Relaxed structures: GaAl3As2Sb2

In GaAl3As2Sb2, one Ga atom in 4 was replaced by Si, Zn or Sn. All runs used one cell of 32 atoms, in which the atoms and the lattice relaxed.

GaAl3As2Sb2 (P-4m2), relaxed in r2SCAN+SOC (our DFT code):
{"group": "P-4m2", "cell": {"a": 4.192, "c": 11.781}, "sites": [["Al", "1c", 0.5, 0.5, 0.5], ["Al", "2e", 0, 0, 0.2687], ["As", "2g", 0, 0.5, 0.3847], ["Ga", "1b", 0.5, 0.5, 0], ["Sb", "2g", 0, 0.5, 0.8667]]}

GaAl3As2Sb2 (P-4m2), relaxed in HSE06 (VASP):
{"group": "P-4m2", "cell": {"a": 4.189, "c": 11.792}, "sites": [["Al", "1c", 0.5, 0.5, 0.5], ["Al", "2e", 0, 0, 0.2689], ["As", "2g", 0, 0.5, 0.3847], ["Ga", "1b", 0.5, 0.5, 0], ["Sb", "2g", 0, 0.5, 0.8664]]}

Si substituting for Ga in GaAl3As2Sb2 (P-4m2), 1 in 4, relaxed in r2SCAN (our DFT code):
{"group": "I-4m2", "cell": {"a": 8.399, "c": 23.488}, "sites": [["Al", "2c", 0, 0.5, 0.25], ["Al", "2d", 0, 0.5, 0.75], ["Al", "4e", 0, 0, 0.251], ["Al", "16j", 0.2485, 0.2502, 0.8653], ["As", "8i", 0, 0.2491, 0.8072], ["As", "8i", 0, 0.2517, 0.3083], ["Ga", "2b", 0, 0, 0.5], ["Ga", "4f", 0, 0.5, 0.5019], ["Sb", "8i", 0, 0.2489, 0.5672], ["Sb", "8i", 0, 0.2504, 0.0659], ["Si", "2a", 0, 0, 0]]}

Si substituting for Ga in GaAl3As2Sb2 (P-4m2), 1 in 4, relaxed in PBEsol (our DFT code):
{"group": "I-4m2", "cell": {"a": 8.384, "c": 23.397}, "sites": [["Al", "2c", 0, 0.5, 0.25], ["Al", "2d", 0, 0.5, 0.75], ["Al", "4e", 0, 0, 0.2517], ["Al", "16j", 0.2479, 0.25, 0.8652], ["As", "8i", 0, 0.2486, 0.8068], ["As", "8i", 0, 0.2525, 0.3087], ["Ga", "2b", 0, 0, 0.5], ["Ga", "4f", 0, 0.5, 0.5022], ["Sb", "8i", 0, 0.2487, 0.5673], ["Sb", "8i", 0, 0.25, 0.0656], ["Si", "2a", 0, 0, 0]]}

Si substituting for Ga in GaAl3As2Sb2 (P-4m2), 1 in 4, relaxed in r2SCAN+SOC (our DFT code):
{"group": "I-4m2", "cell": {"a": 8.397, "c": 23.494}, "sites": [["Al", "2c", 0, 0.5, 0.25], ["Al", "2d", 0, 0.5, 0.75], ["Al", "4e", 0, 0, 0.2509], ["Al", "16j", 0.2486, 0.2502, 0.8653], ["As", "8i", 0, 0.2492, 0.8072], ["As", "8i", 0, 0.2516, 0.3083], ["Ga", "2b", 0, 0, 0.5], ["Ga", "4f", 0, 0.5, 0.5019], ["Sb", "8i", 0, 0.2489, 0.5672], ["Sb", "8i", 0, 0.2505, 0.0659], ["Si", "2a", 0, 0, 0]]}

Si substituting for Ga in GaAl3As2Sb2 (P-4m2), 1 in 4, relaxed in HSE06 (VASP):
{"group": "I-4m2", "cell": {"a": 8.383, "c": 23.5}, "sites": [["Al", "2c", 0, 0.5, 0.25], ["Al", "2d", 0, 0.5, 0.75], ["Al", "4e", 0, 0, 0.2507], ["Al", "16j", 0.2489, 0.2501, 0.8652], ["As", "8i", 0, 0.2494, 0.8073], ["As", "8i", 0, 0.2514, 0.3082], ["Ga", "2b", 0, 0, 0.5], ["Ga", "4f", 0, 0.5, 0.5021], ["Sb", "8i", 0, 0.2487, 0.5674], ["Sb", "8i", 0, 0.2508, 0.0661], ["Si", "2a", 0, 0, 0]]}

Zn substituting for Ga in GaAl3As2Sb2 (P-4m2), 1 in 4, relaxed in r2SCAN (our DFT code):
{"group": "I-4m2", "cell": {"a": 8.329, "c": 23.811}, "sites": [["Al", "2c", 0, 0.5, 0.25], ["Al", "2d", 0, 0.5, 0.75], ["Al", "4e", 0, 0, 0.2491], ["Al", "16j", 0.2486, 0.2507, 0.3654], ["As", "8i", 0, 0.2487, 0.3069], ["As", "8i", 0, 0.2508, 0.8081], ["Ga", "2b", 0, 0, 0.5], ["Ga", "4f", 0, 0.5, 0.0002], ["Sb", "8i", 0, 0.2468, 0.0666], ["Sb", "8i", 0, 0.2502, 0.5664], ["Zn", "2a", 0, 0, 0]]}

Zn substituting for Ga in GaAl3As2Sb2 (P-4m2), 1 in 4, relaxed in PBEsol (our DFT code):
{"group": "I-4m2", "cell": {"a": 8.312, "c": 23.74}, "sites": [["Al", "2c", 0, 0.5, 0.25], ["Al", "2d", 0, 0.5, 0.75], ["Al", "4e", 0, 0, 0.2489], ["Al", "16j", 0.2485, 0.2509, 0.3655], ["As", "8i", 0, 0.2486, 0.307], ["As", "8i", 0, 0.2509, 0.8083], ["Ga", "2b", 0, 0, 0.5], ["Ga", "4f", 0, 0.5, 0.0004], ["Sb", "8i", 0, 0.246, 0.0663], ["Sb", "8i", 0, 0.2504, 0.5662], ["Zn", "2a", 0, 0, 0]]}

Zn substituting for Ga in GaAl3As2Sb2 (P-4m2), 1 in 4, relaxed in r2SCAN+SOC (our DFT code):
{"group": "I-4m2", "cell": {"a": 8.333, "c": 23.781}, "sites": [["Al", "2c", 0, 0.5, 0.25], ["Al", "2d", 0, 0.5, 0.75], ["Al", "4e", 0, 0, 0.2491], ["Al", "16j", 0.2487, 0.2509, 0.3654], ["As", "8i", 0, 0.2487, 0.307], ["As", "8i", 0, 0.2508, 0.8081], ["Ga", "2b", 0, 0, 0.5], ["Ga", "4f", 0, 0.5, 0.0005], ["Sb", "8i", 0, 0.2466, 0.0666], ["Sb", "8i", 0, 0.2504, 0.5663], ["Zn", "2a", 0, 0, 0]]}

Zn substituting for Ga in GaAl3As2Sb2 (P-4m2), 1 in 4, relaxed in HSE06 (VASP):
{"group": "I-4m2", "cell": {"a": 8.322, "c": 23.858}, "sites": [["Al", "2c", 0, 0.5, 0.25], ["Al", "2d", 0, 0.5, 0.75], ["Al", "4e", 0, 0, 0.2489], ["Al", "16j", 0.2485, 0.2502, 0.3652], ["As", "8i", 0, 0.2485, 0.3068], ["As", "8i", 0, 0.251, 0.8081], ["Ga", "2b", 0, 0, 0.5], ["Ga", "4f", 0, 0.5, 0.5002], ["Sb", "8i", 0, 0.2476, 0.0673], ["Sb", "8i", 0, 0.2499, 0.5665], ["Zn", "2a", 0, 0, 0]]}

Sn substituting for Ga in GaAl3As2Sb2 (P-4m2), 1 in 4, relaxed in r2SCAN (our DFT code):
{"group": "I-4m2", "cell": {"a": 8.437, "c": 23.696}, "sites": [["Al", "2c", 0, 0.5, 0.25], ["Al", "2d", 0, 0.5, 0.75], ["Al", "4e", 0, 0, 0.2476], ["Al", "16j", 0.2451, 0.2477, 0.6362], ["As", "8i", 0, 0.2468, 0.3057], ["As", "8i", 0, 0.2521, 0.8083], ["Ga", "2b", 0, 0, 0.5], ["Ga", "4f", 0, 0.5, 0.5013], ["Sb", "8i", 0, 0.2487, 0.5666], ["Sb", "8i", 0, 0.2665, 0.0719], ["Sn", "2a", 0, 0, 0]]}

Sn substituting for Ga in GaAl3As2Sb2 (P-4m2), 1 in 4, relaxed in PBEsol (our DFT code):
{"group": "I-4m2", "cell": {"a": 8.427, "c": 23.56}, "sites": [["Al", "2c", 0, 0.5, 0.25], ["Al", "2d", 0, 0.5, 0.75], ["Al", "4e", 0, 0, 0.2479], ["Al", "16j", 0.245, 0.2481, 0.6362], ["As", "8i", 0, 0.2474, 0.3059], ["As", "8i", 0, 0.2518, 0.8081], ["Ga", "2b", 0, 0, 0.5], ["Ga", "4f", 0, 0.5, 0.5018], ["Sb", "8i", 0, 0.2483, 0.5666], ["Sb", "8i", 0, 0.2664, 0.0715], ["Sn", "2a", 0, 0, 0]]}

Sn substituting for Ga in GaAl3As2Sb2 (P-4m2), 1 in 4, relaxed in r2SCAN+SOC (our DFT code):
{"group": "I-4m2", "cell": {"a": 8.433, "c": 23.706}, "sites": [["Al", "2c", 0, 0.5, 0.25], ["Al", "2d", 0, 0.5, 0.75], ["Al", "4e", 0, 0, 0.2476], ["Al", "16j", 0.2452, 0.2477, 0.6362], ["As", "8i", 0, 0.2467, 0.3057], ["As", "8i", 0, 0.252, 0.8083], ["Ga", "2b", 0, 0, 0.5], ["Ga", "4f", 0, 0.5, 0.5013], ["Sb", "8i", 0, 0.2486, 0.5667], ["Sb", "8i", 0, 0.2665, 0.0719], ["Sn", "2a", 0, 0, 0]]}

Sn substituting for Ga in GaAl3As2Sb2 (P-4m2), 1 in 4, relaxed in HSE06 (VASP):
{"group": "I-4m2", "cell": {"a": 8.41, "c": 23.785}, "sites": [["Al", "2c", 0, 0.5, 0.25], ["Al", "2d", 0, 0.5, 0.75], ["Al", "4e", 0, 0, 0.2476], ["Al", "16j", 0.2455, 0.2475, 0.6361], ["As", "8i", 0, 0.2469, 0.3058], ["As", "8i", 0, 0.2519, 0.8084], ["Ga", "2b", 0, 0, 0.5], ["Ga", "4f", 0, 0.5, 0.5017], ["Sb", "8i", 0, 0.2482, 0.5669], ["Sb", "8i", 0, 0.2665, 0.0716], ["Sn", "2a", 0, 0, 0]]}
